Monoclinic WHf2S2Se4 from first principles

WHf2S2Se4 was built from SnPt2S2Se4 (C2; itself made from PtSe2 by substitution) by replacing Pt by Hf, then replacing Sn by W.

How was it computed?
r2SCAN+rVV10: meta-GGA DFT (our DFT code), gave the structure
HSE06: hybrid DFT (our DFT code), at the r2SCAN+rVV10 geometry
rVV10: plane-wave DFT (our DFT code), relaxed for itself
BEEF-vdW: plane-wave DFT (VASP), relaxed for itself

Computing times, on virtual CPUs of a shared AMD EPYC server
Method | k-points | One run
r2SCAN+rVV10 (our DFT code) | 6×6×6 | 3 min on 1 CPU
rVV10 (our DFT code) | 6×6×6 | 1.7 min on 1 CPU
BEEF-vdW (VASP) | 6×6×6 | not given
r2SCAN (VASP) | 6×6×6 | not given
HSE06 (our DFT code) | 6×6×6 | 2.2 min on 8 CPUs
One run is the wall time to compute the 9-atom cell from scratch, at fixed geometry with those k-points, plus any analysis of its bands, orbitals and charges, which differs between methods.

The formation energy's elemental references include the S8 molecule. HSE06 tends to make a metal's bands too wide and its moments too large, so a GGA is often nearer to measurement. BEEF-vdW is a GGA with nonlocal correlation for dispersion forces, fitted with surface chemistry in mind. The density of states is a broadened average over interpolated bands, and can be 20% or more from the value at the Fermi level itself.

What does the calculation predict?
Property | r2SCAN+rVV10 | HSE06 | rVV10 | BEEF-vdW
Formation energy (eV/atom) | −1.161 | n/a | −0.988 | −0.987
Volume per atom (Å³) | 22.44 | n/a | 23.06 | 24.25
Density of states at E_F (states/eV per atom) | 0.61 | 0.51 | 0.65 | 0.66
Highest phonon at Γ (cm⁻¹) | 323 | n/a | 305 | n/a

It has no band gap in r2SCAN+rVV10. It has none in HSE06 either.

What is known of its stability?
At 0 K, r2SCAN+rVV10 finds no imaginary vibration at the zone centre.

Where are the atoms?
The crystal is monoclinic (C2). Its primitive cell in extended XYZ format, in Å:
9
Lattice="3.0863 -5.3239 -0.0048 3.0863 5.3239 -0.0048 -0.0021 0 6.145" pbc="T T T"
S 1.01 1.718 1.45
S 5.16 1.718 4.685
Se 1.988 0 4.519
Se 5.173 -1.703 4.518
Se 4.182 0 1.616
Se 0.998 -1.703 1.617
W 3.086 -5.301 -0.005
Hf 3.086 -1.821 -0.005
Hf 3.086 1.768 -0.005